Relaxed structures: TaV4

The outermost plane of V on both faces of a (110) film of TaV4 was replaced by Ti or Nb. The film has 10 atoms in its cell. They relaxed, at the in-plane lattice that an earlier step gave it.

A (110) film of TaV4, about 8 Å thick ({321} on the underlying cubic axes), relaxed in PBE (GPAW) (doubtful):
10
Lattice="2.6987 0.0015 0 -0.8762 6.6259 0 0 0 20.2547" pbc="T T F"
V 2.257 0.762 6.709
V 1.427 2.746 7.342
Ta 0.479 5.216 8.016
V 0.444 1.005 8.994
V 2.239 3.331 9.709
V 1.404 5.721 10.546
V 1.376 1.42 11.261
Ta 0.465 3.835 12.238
V -0.483 6.304 12.913
V 2.261 1.664 13.546

A (110) film of TaV4, about 8 Å thick ({321} on the underlying cubic axes), relaxed in PBEsol (CP2K):
10
Lattice="2.6987 0.0015 0 -0.8762 6.6259 0 0 0 20.2547" pbc="T T F"
V 2.253 0.789 6.81
V 1.442 2.747 7.438
Ta 0.483 5.225 8.069
V 0.447 1.002 9.011
V 2.243 3.338 9.721
V 1.399 5.714 10.534
V 1.373 1.422 11.244
Ta 0.461 3.825 12.185
V -0.498 6.304 12.816
V 2.266 1.637 13.444

A (110) film of TaV4, about 8 Å thick ({321} on the underlying cubic axes), with Ti for the outermost V, relaxed in PBE (GPAW) (doubtful):
10
Lattice="2.6987 0.0015 0 -0.8762 6.6259 0 0 0 19.8381" pbc="T T F"
Ti 2.353 0.656 6.321
V 1.352 2.757 7.192
Ta 0.425 5.204 7.83
V 0.475 0.999 8.763
V 2.231 3.306 9.484
V 1.411 5.746 10.354
V 1.345 1.426 11.075
Ta 0.519 3.847 12.008
V -0.408 6.293 12.646
Ti 2.166 1.77 13.517

A (110) film of TaV4, about 8 Å thick ({321} on the underlying cubic axes), with Ti for the outermost V, relaxed in PBEsol (CP2K):
10
Lattice="2.6987 0.0015 0 -0.8762 6.6259 0 0 0 19.8381" pbc="T T F"
Ti 2.334 0.658 6.419
V 1.374 2.755 7.274
Ta 0.435 5.199 7.879
V 0.484 0.995 8.789
V 2.234 3.307 9.492
V 1.409 5.745 10.346
V 1.336 1.429 11.05
Ta 0.509 3.851 11.959
V -0.43 6.296 12.564
Ti 2.184 1.768 13.419

A (110) film of TaV4, about 8 Å thick ({321} on the underlying cubic axes), with Nb for the outermost V, relaxed in PBE (GPAW) (doubtful):
10
Lattice="2.6987 0.0015 0 -0.8762 6.6259 0 0 0 19.8381" pbc="T T F"
Nb 2.272 0.665 6.293
V 1.389 2.805 7.137
Ta 0.443 5.21 7.833
V 0.455 1.012 8.756
V 2.236 3.305 9.492
V 1.406 5.748 10.346
V 1.365 1.413 11.082
Ta 0.501 3.841 12.006
V -0.445 6.246 12.701
Nb 2.247 1.761 13.545

A (110) film of TaV4, about 8 Å thick ({321} on the underlying cubic axes), with Nb for the outermost V, relaxed in PBEsol (CP2K):
10
Lattice="2.6987 0.0015 0 -0.8762 6.6259 0 0 0 19.8381" pbc="T T F"
Nb 2.287 0.664 6.374
V 1.409 2.802 7.24
Ta 0.454 5.211 7.893
V 0.461 1.002 8.776
V 2.239 3.301 9.491
V 1.404 5.751 10.347
V 1.359 1.422 11.062
Ta 0.49 3.839 11.945
V -0.465 6.248 12.598
Nb 2.232 1.762 13.464
